Crystal record: HfSnTe2Se2 (C2)

This crystal was derived from HfSnS2Se2 (C2; itself made from SnS2 by substitution) by replacing S by Te.

How was it computed?
r2SCAN: meta-GGA DFT (VASP), gave the structure
G0W0@PBE: many-body GW (ABINIT), at the r2SCAN geometry
PBE: plane-wave DFT (VASP), relaxed for itself

Computing times, on virtual CPUs of a shared server
Method | k-points | One run
r2SCAN (VASP) | 5×5×6 | not given
r2SCAN (GPAW) | 5×5×6 | 5.4 min on 8 CPUs
PBE (VASP) | 5×5×6 | not given
GLLB-SC (GPAW) | 5×5×6 | 1.7 min on 4 CPUs
HSE06 (PySCF) | 3×3×3 | not given
G0W0@PBE (ABINIT) | 2×2×3 | not given
One run is the wall time to compute the 6-atom cell from scratch, at fixed geometry with those k-points, plus any analysis of its bands, orbitals and charges, which differs between methods.

The G0W0@PBE k-mesh misses a band edge, which was reached by a step of 0.26 eV along the r2SCAN bands. Spin-orbit coupling is left out of the properties listed below, though the crystal holds Te.

What does the calculation predict?
Property | Method and value
Band gap (eV) | r2SCAN gives 0.67, G0W0@PBE gives 1.28, PBE gives 0.44
Formation energy (eV/atom) | r2SCAN gives −0.569, PBE gives −0.450
Volume per atom (Å³) | r2SCAN gives 36.77, PBE gives 38.36
Bulk modulus (GPa) | PBE gives 8
Harmonic-mean electron mass (m_e) | r2SCAN gives 0.541, PBE gives 0.592

In r2SCAN the gap is nearly direct; the valence edge is mainly Te p; the conduction edge is mainly Hf d and Sn s.

What is known of its stability?
At 0 K, PBE finds no imaginary vibration at the zone centre.

Where are the atoms?
data_HfSnTe2Se2
_symmetry_space_group_name_H-M 'C2'
_symmetry_Int_Tables_number 5
_cell_length_a 8.869
_cell_length_b 11.152
_cell_length_c 6.22
_cell_angle_alpha 90
_cell_angle_beta 134.17
_cell_angle_gamma 90
loop_
_atom_site_label
_atom_site_fract_x
_atom_site_fract_y
_atom_site_fract_z
Te1 0.252 0.3778 0.026
Se1 0.2367 0.118 0.4934
Sn1 0 0.2485 0.5
Hf1 0 0.0099 0